Crystal record: La5Se4S (I4/mmm)

The starting structure is a calculated one from the Alexandria database (agm003652499).

How was it computed?
The geometry is from r2SCAN (our DFT code, 500 eV cutoff) under symmetry constraints. Single-point runs followed with the hybrid HSE06 (our DFT code). Values from PBEsol (our DFT code) follow a separate relaxation.

Computing times, on virtual CPUs of a shared AMD EPYC server
Method | k-points | One run
r2SCAN (our DFT code) | 8×8×8 | 86 s on 2 CPUs
r2SCAN (VASP) | 8×8×8 | not given
PBEsol (our DFT code) | 8×8×8 | 86 s on 1 CPU
mBEEF (VASP) | 8×8×8 | not given
HSE06 (our DFT code) | 8×8×8 | 83 s on 16 CPUs
One run is the wall time to compute the 10-atom cell from scratch, at fixed geometry with those k-points, plus any analysis of its bands, orbitals and charges, which differs between methods.

The formation energy's elemental references include the S8 molecule. HSE06 tends to make a metal's bands too wide and its moments too large, so a GGA is often nearer to measurement. The density of states is a broadened average over interpolated bands, and can be 20% or more from the value at the Fermi level itself.

Where are the atoms?
The crystal is tetragonal (I4/mmm). Its primitive cell in fractional coordinates:
a, b, c = 4.29, 4.29, 15.456 Å; α, β, γ = 97.98°, 82.02°, 90°
S 0.5 0.5 0
Se 0.1 0.9 0.8
Se 0.9 0.1 0.2
Se 0.3016 0.6984 0.3969
Se 0.6984 0.3016 0.6031
La 0 0 0
La 0.2006 0.7994 0.5988
La 0.7994 0.2006 0.4012
La 0.4035 0.5965 0.1931
La 0.5965 0.4035 0.8069

What is known of its stability?
At 0 K, PBEsol finds no imaginary vibration at the zone centre.

What does the calculation predict?
Formation energy (eV/atom): r2SCAN gives −2.290, PBEsol gives −2.066
Volume per atom (Å³): r2SCAN gives 27.90, PBEsol gives 26.72
Bulk modulus (GPa): PBEsol gives 79
Density of states at E_F (states/eV per atom): r2SCAN gives 0.58, HSE06 gives 0.46, PBEsol gives 0.58
Shear modulus (GPa): PBEsol gives 37
Debye temperature from elasticity (K): PBEsol gives 265

It has no band gap in r2SCAN, and the states at the Fermi level are mainly La d and La f. It has none in HSE06 either. The machine-learned potential PET-OMAD-S disagrees on the shear modulus, giving 19 GPa.